Crystal record: ScAl3B2N6 (P3m1)

This crystal was built from GaAl3B2N6 (P3m1; itself made from BN by substitution) by replacing Ga by Sc.

The geometry is from PBE (VASP, 520 eV cutoff) under symmetry constraints. Values from the machine-learned potential PET-MAD-S 1.6 follow a separate relaxation.

Computing times, on virtual CPUs of a shared server
Method | k-points | One run
PBE (VASP) | 13×13×2 | 2.3 min on 1 CPU
PET-MAD-S 1.6 | n/a | under 1 s on 1 CPU
One run is the wall time to compute the 12-atom cell from scratch, at fixed geometry with those k-points, plus any analysis of its bands, orbitals and charges, which differs between methods.

A machine-learned potential finds that this structure, once disturbed, distorts and gains at least 214 meV per atom.

Property | Method and value
Band gap (eV) | PBE gives 2.56
Formation energy (eV/atom) | PBE gives −0.954, PET-MAD-S 1.6 gives −1.149
Volume per atom (Å³) | PBE gives 9.72, PET-MAD-S 1.6 gives 9.55
Harmonic-mean electron mass (m_e) | PBE gives 2.537
Harmonic-mean hole mass (m_e) | PBE gives 0.77

In PBE the gap is indirect; the valence edge is mainly N p; the conduction edge is mainly Sc d.

At 0 K, PET-MAD-S 1.6 finds it unstable, with imaginary vibration at the zone centre (down to 74i cm⁻¹).

The crystal is trigonal (P3m1). Its primitive cell in POSCAR format:
ScAl3B2N6
1.0
3.0046 0 0
-1.5023 2.6021 0
0 0 14.9193
B N Al Sc
2 6 3 1
Direct
0.3333 0.6667 0.1659
0.6667 0.3333 0.8207
0.3333 0.6667 0.0645
0.6667 0.3333 0.2015
0 0 0.3746
0.3333 0.6667 0.5472
0.6667 0.3333 0.7185
0 0 0.856
0.6667 0.3333 0.3285
0 0 0.5007
0.3333 0.6667 0.6732
0 0 0.9987

Sc has 4 N at 1.99 to 2.13 Å; Al has 4 N at 1.86 to 1.90 Å; B has 4 N at 1.51 to 1.81 Å.